Relaxed structures: RuCoSi2

In RuCoSi2, every Ru atom was replaced by Ni, Mo, Pd or W. Each began in the structure of RuCoSi2, and the atoms and the lattice relaxed within its symmetry.

MoCoSi2 (P4/mmm), unstable to distortion according to a learned potential, relaxed in PBE (VASP):
{"group": "P4/mmm", "cell": {"a": 2.943, "c": 5.771}, "sites": [["Co", "1b", 0, 0, 0.5], ["Mo", "1a", 0, 0, 0], ["Si", "2h", 0.5, 0.5, 0.2708]]}

WCoSi2 (P4/mmm), unstable to distortion according to a learned potential, relaxed in PBE (VASP):
{"group": "P4/mmm", "cell": {"a": 2.967, "c": 5.734}, "sites": [["Co", "1b", 0, 0, 0.5], ["Si", "2h", 0.5, 0.5, 0.2712], ["W", "1a", 0, 0, 0]]}

NiCoSi2 (P4/mmm), held on the lattice of RuCoSi2, relaxed in PBE (VASP):
{"group": "P4/mmm", "cell": {"a": 2.903, "c": 5.57}, "sites": [["Co", "1b", 0, 0, 0.5], ["Ni", "1a", 0, 0, 0], ["Si", "2h", 0.5, 0.5, 0.2556]]}
